Monoclinic Ti3Co4Al5 from first principles

The starting structure is that of TiAl3 (Pm-3m), with 4/9 of the Al replaced by Co in one ordered arrangement.

The DFT code relaxed the cell in PBEsol, with the DFT code's soft PAW datasets, plane waves to 420 eV, Gaussian smearing of 0.1 eV. A copy was also relaxed with the machine-learned potential SevenNet-0 and r2SCAN.

Computing times, on virtual CPUs of a shared Intel Xeon (Granite Rapids) server
Method | k-points | One run
PBEsol | 7×9×4 | 54 s on 4 CPUs
r2SCAN | 7×9×4 | 3.9 min on 2 CPUs
SevenNet-0 | n/a | under 1 s on 1 CPU
One run is the wall time to compute the 12-atom cell from scratch, at fixed geometry with those k-points, plus any analysis of its bands, orbitals and charges, which differs between methods.

The density of states is a broadened average over interpolated bands, and can be 20% or more from the value at the Fermi level itself. The properties listed below are for a state with no moment on Co.

Property | Method and value
Formation energy (eV/atom) | PBEsol gives −0.380, SevenNet-0 gives −0.474, r2SCAN gives −0.311
Volume per atom (Å³) | PBEsol gives 13.21, SevenNet-0 gives 13.52, r2SCAN gives 13.33
Bulk modulus (GPa) | SevenNet-0 gives 138
Density of states within 0.4 eV of E_F (states/eV per atom) | PBEsol gives 0.75, r2SCAN gives 0.69

It has no band gap in PBEsol, and the states at the Fermi level are mainly Co d and Ti d.

At 0 K, SevenNet-0 finds no imaginary vibration in a supercell of 48 atoms.

The crystal is monoclinic (Pm). Its primitive cell in POSCAR format:
Ti3Co4Al5
1.0
5.4074 0 -0.004
0 -3.6194 0
-2.6976 0 -8.0958
Al Ti Co
5 3 4
Direct
0.6543 0.5 0.8366
0.8491 0 0.673
0.4865 0.5 0.4866
0.3281 0.5 0.171
0.4737 0 0.9933
0.9816 0 0.0151
0.3155 0 0.656
0.7358 0 0.3347
0.1561 0.5 0.8375
0.0064 0.5 0.4968
0.1792 0 0.3258
0.8339 0.5 0.1735